Relaxed structures: Sb4Te3

In Sb4Te3, one Sb atom in 24 (site 4 of 4) was replaced by Mn or Mo. All runs used one cell of 42 atoms, in which the atoms and the lattice relaxed.

Sb4Te3 (C2/m), relaxed in rVV10:
{"group": "C2/m", "cell": {"a": 7.632, "b": 4.404, "c": 28.318, "beta": 94.92}, "sites": [["Sb", "4i", 0.0327, 0, 0.098], ["Sb", "4i", 0.0363, 0.5, 0.6091], ["Sb", "4i", 0.1827, 0.5, 0.0433], ["Sb", "4i", 0.2496, 0, 0.7511], ["Te", "4i", 0.102, 0.5, 0.8119], ["Te", "4i", 0.1067, 0, 0.3197], ["Te", "4i", 0.1843, 0, 0.5486]]}

Mn substituting for Sb (site 4 of 4) in Sb4Te3 (C2/m), 1 in 24, spin-polarized, relaxed in rVV10:
42
Lattice="0.0081 7.5703 -0.0021 -6.5682 -3.7921 0.0043 2.1755 1.256 28.2048" pbc="T T T"
Sb -4.398 -2.535 1.273
Sb -2.203 1.246 1.271
Sb -0.01 5.038 1.271
Sb -4.385 -0.007 2.836
Sb -2.202 3.772 2.831
Sb 0.002 7.564 2.831
Te -2.208 -1.272 5.379
Te -4.391 2.509 5.389
Te -0.014 2.512 5.377
Sb -4.389 -2.507 7.143
Sb -2.174 1.241 7.141
Sb -0.011 5.037 7.106
Te -4.383 0.121 9.135
Te 0.113 7.502 9.13
Te -2.334 3.696 9.155
Mn -4.361 2.526 10.923
Sb -2.191 -1.26 11.101
Sb 0.006 2.52 11.099
Te -2.331 1.346 12.606
Te -4.367 4.874 12.606
Te 0.176 5.145 12.596
Te -4.388 -0.026 15.373
Te -0.024 0 15.371
Te -2.183 3.784 15.372
Sb -2.2 -1.268 17.096
Sb -4.384 2.513 17.074
Sb -0.006 2.516 17.094
Te -4.385 -2.532 19.148
Te -2.193 1.256 19.145
Te 0.002 5.045 19.143
Sb -4.381 -0.007 21.137
Sb -0.005 -0.003 21.135
Sb -2.192 3.778 21.13
Te -2.189 -1.264 22.877
Te -4.372 2.519 22.885
Te 0.003 2.524 22.874
Sb -2.197 1.255 25.437
Sb -4.38 5.035 25.437
Sb -0.005 5.041 25.438
Sb -4.378 -0.006 26.993
Sb -0.002 -0.001 26.991
Sb -2.19 3.779 27.002

Mo substituting for Sb (site 4 of 4) in Sb4Te3 (C2/m), 1 in 24, spin-polarized, relaxed in rVV10:
42
Lattice="0.0032 7.5993 -0.0026 -6.586 -3.8024 0.0053 2.178 1.2575 28.1" pbc="T T T"
Sb -2.2 1.264 1.259
Sb -4.392 5.06 1.259
Sb 0 5.065 1.257
Sb -4.389 -0.007 2.81
Sb -0.004 0.003 2.807
Sb -2.192 3.799 2.808
Te -2.204 -1.272 5.353
Te -4.397 2.527 5.35
Te -0.007 2.528 5.35
Sb -2.212 1.267 7.061
Sb -4.396 5.048 7.061
Sb 0.006 5.068 7.056
Te -4.393 0.174 9.136
Te -2.357 3.704 9.134
Te 0.154 7.508 9.131
Mo -4.396 2.527 10.843
Sb -0.008 2.531 11.038
Sb -2.199 6.325 11.038
Te -2.395 1.375 12.513
Te -4.393 4.836 12.513
Te 0.194 5.177 12.521
Te -4.403 -0.021 15.354
Te -0.023 -0.002 15.352
Te -2.195 3.797 15.353
Sb -4.398 2.526 17.04
Sb -2.206 -1.274 17.061
Sb -0.01 2.527 17.058
Te -2.205 1.261 19.085
Te -4.397 5.058 19.085
Te -0.01 5.059 19.082
Sb -4.4 -0.008 21.078
Sb -0.011 -0.006 21.075
Sb -2.203 3.793 21.069
Te -2.203 -1.269 22.803
Te -4.398 2.526 22.808
Te -0.005 2.527 22.8
Sb -0.016 5.056 25.346
Sb -2.211 1.258 25.352
Sb -4.403 5.054 25.352
Sb -4.404 -0.007 26.9
Sb -2.207 3.791 26.907
Sb -0.008 7.589 26.895
